Relaxed structures: V3Co

In V3Co, one Co atom in 8 was replaced by As or Pd. All runs used one cell of 32 atoms, in which the atoms and the lattice relaxed.

As substituting for Co in V3Co (Pm-3n), 1 in 8, relaxed in r2SCAN (our DFT code):
{"group": "Im-3", "cell": {"a": 9.256}, "sites": [["As", "2a", 0, 0, 0], ["Co", "6b", 0, 0, 0.5], ["Co", "8c", 0.25, 0.25, 0.25], ["V", "24g", 0, 0.2498, 0.1287], ["V", "24g", 0, 0.2506, 0.3771]]}

As substituting for Co in V3Co (Pm-3n), 1 in 8, relaxed in PBEsol (our DFT code):
{"group": "Im-3", "cell": {"a": 9.204}, "sites": [["As", "2a", 0, 0, 0], ["Co", "6b", 0, 0, 0.5], ["Co", "8c", 0.25, 0.25, 0.25], ["V", "24g", 0, 0.2499, 0.1286], ["V", "24g", 0, 0.2508, 0.3768]]}

As substituting for Co in V3Co (Pm-3n), 1 in 8, relaxed in BEEF-vdW (VASP):
{"group": "Im-3", "cell": {"a": 9.329}, "sites": [["As", "2a", 0, 0, 0], ["Co", "6b", 0, 0, 0.5], ["Co", "8c", 0.25, 0.25, 0.25], ["V", "24g", 0, 0.2497, 0.1283], ["V", "24g", 0, 0.2508, 0.3769]]}

As substituting for Co in V3Co (Pm-3n), 1 in 8, relaxed in r2SCAN+rVV10 (our DFT code):
{"group": "Im-3", "cell": {"a": 9.232}, "sites": [["As", "2a", 0, 0, 0], ["Co", "6b", 0, 0, 0.5], ["Co", "8c", 0.25, 0.25, 0.25], ["V", "24g", 0, 0.2499, 0.1287], ["V", "24g", 0, 0.2505, 0.3771]]}

As substituting for Co in V3Co (Pm-3n), 1 in 8, relaxed in HISS (our DFT code):
{"group": "Im-3", "cell": {"a": 9.155}, "sites": [["As", "2a", 0, 0, 0], ["Co", "6b", 0, 0, 0.5], ["Co", "8c", 0.25, 0.25, 0.25], ["V", "24g", 0, 0.2482, 0.1294], ["V", "24g", 0, 0.2506, 0.3788]]}

As substituting for Co in V3Co (Pm-3n), 1 in 8, relaxed in HSE06 (our DFT code):
{"group": "Im-3", "cell": {"a": 9.197}, "sites": [["As", "2a", 0, 0, 0], ["Co", "6b", 0, 0, 0.5], ["Co", "8c", 0.25, 0.25, 0.25], ["V", "24g", 0, 0.2478, 0.1292], ["V", "24g", 0, 0.2503, 0.3781]]}

Pd substituting for Co in V3Co (Pm-3n), 1 in 8, relaxed in r2SCAN (our DFT code):
{"group": "Im-3", "cell": {"a": 9.274}, "sites": [["Co", "6b", 0, 0, 0.5], ["Co", "8c", 0.25, 0.25, 0.25], ["Pd", "2a", 0, 0, 0], ["V", "24g", 0, 0.25, 0.3747], ["V", "24g", 0, 0.2561, 0.126]]}

Pd substituting for Co in V3Co (Pm-3n), 1 in 8, relaxed in PBEsol (our DFT code):
{"group": "Im-3", "cell": {"a": 9.222}, "sites": [["Co", "6b", 0, 0, 0.5], ["Co", "8c", 0.25, 0.25, 0.25], ["Pd", "2a", 0, 0, 0], ["V", "24g", 0, 0.2499, 0.3747], ["V", "24g", 0, 0.2559, 0.1261]]}

Pd substituting for Co in V3Co (Pm-3n), 1 in 8, relaxed in BEEF-vdW (VASP):
{"group": "Im-3", "cell": {"a": 9.35}, "sites": [["Co", "6b", 0, 0, 0.5], ["Co", "8c", 0.25, 0.25, 0.25], ["Pd", "2a", 0, 0, 0], ["V", "24g", 0, 0.2499, 0.3747], ["V", "24g", 0, 0.2562, 0.126]]}

Pd substituting for Co in V3Co (Pm-3n), 1 in 8, relaxed in r2SCAN+rVV10 (our DFT code):
{"group": "Im-3", "cell": {"a": 9.25}, "sites": [["Co", "6b", 0, 0, 0.5], ["Co", "8c", 0.25, 0.25, 0.25], ["Pd", "2a", 0, 0, 0], ["V", "24g", 0, 0.25, 0.3747], ["V", "24g", 0, 0.256, 0.126]]}

Pd substituting for Co in V3Co (Pm-3n), 1 in 8, relaxed in HISS (our DFT code):
{"group": "Im-3", "cell": {"a": 9.178}, "sites": [["Co", "6b", 0, 0, 0.5], ["Co", "8c", 0.25, 0.25, 0.25], ["Pd", "2a", 0, 0, 0], ["V", "24g", 0, 0.2503, 0.374], ["V", "24g", 0, 0.2564, 0.1259]]}

Pd substituting for Co in V3Co (Pm-3n), 1 in 8, relaxed in HSE06 (our DFT code):
{"group": "Im-3", "cell": {"a": 9.219}, "sites": [["Co", "6b", 0, 0, 0.5], ["Co", "8c", 0.25, 0.25, 0.25], ["Pd", "2a", 0, 0, 0], ["V", "24g", 0, 0.2503, 0.3743], ["V", "24g", 0, 0.2565, 0.1257]]}
